Relaxed structures: CsTlCl3

In CsTlCl3, every Cl atom was replaced by F, Br or I. Each began in the structure of CsTlCl3, and the atoms and the lattice relaxed within its symmetry.

CsTlCl3 (Fm-3m), unstable to distortion according to a learned potential, relaxed in PBE (GPAW):
{"group": "Fm-3m", "cell": {"a": 11.314}, "sites": [["Cl", "24e", 0, 0, 0.233], ["Cs", "8c", 0.25, 0.25, 0.25], ["Tl", "4a", 0, 0, 0], ["Tl", "4b", 0, 0, 0.5]]}

CsTlF3 (Fm-3m), unstable to distortion according to a learned potential, relaxed in PBE (GPAW):
{"group": "Fm-3m", "cell": {"a": 9.735}, "sites": [["Cs", "8c", 0.25, 0.25, 0.25], ["F", "24e", 0, 0, 0.2264], ["Tl", "4a", 0, 0, 0], ["Tl", "4b", 0, 0, 0.5]]}

CsTlBr3 (Fm-3m), unstable to distortion according to a learned potential, relaxed in PBE (GPAW):
{"group": "Fm-3m", "cell": {"a": 11.851}, "sites": [["Br", "24e", 0, 0, 0.2369], ["Cs", "8c", 0.25, 0.25, 0.25], ["Tl", "4a", 0, 0, 0], ["Tl", "4b", 0, 0, 0.5]]}

CsTlI3 (Fm-3m), unstable to distortion according to a learned potential, relaxed in PBE (GPAW):
{"group": "Fm-3m", "cell": {"a": 12.576}, "sites": [["Cs", "8c", 0.25, 0.25, 0.25], ["I", "24e", 0, 0, 0.2533], ["Tl", "4a", 0, 0, 0], ["Tl", "4b", 0, 0, 0.5]]}

CsTlBr3 (Fm-3m), held on the lattice of CsTlCl3, relaxed in PBE (GPAW):
{"group": "Fm-3m", "cell": {"a": 11.315}, "sites": [["Br", "24e", 0, 0, 0.2477], ["Cs", "8c", 0.25, 0.25, 0.25], ["Tl", "4a", 0, 0, 0], ["Tl", "4b", 0, 0, 0.5]]}
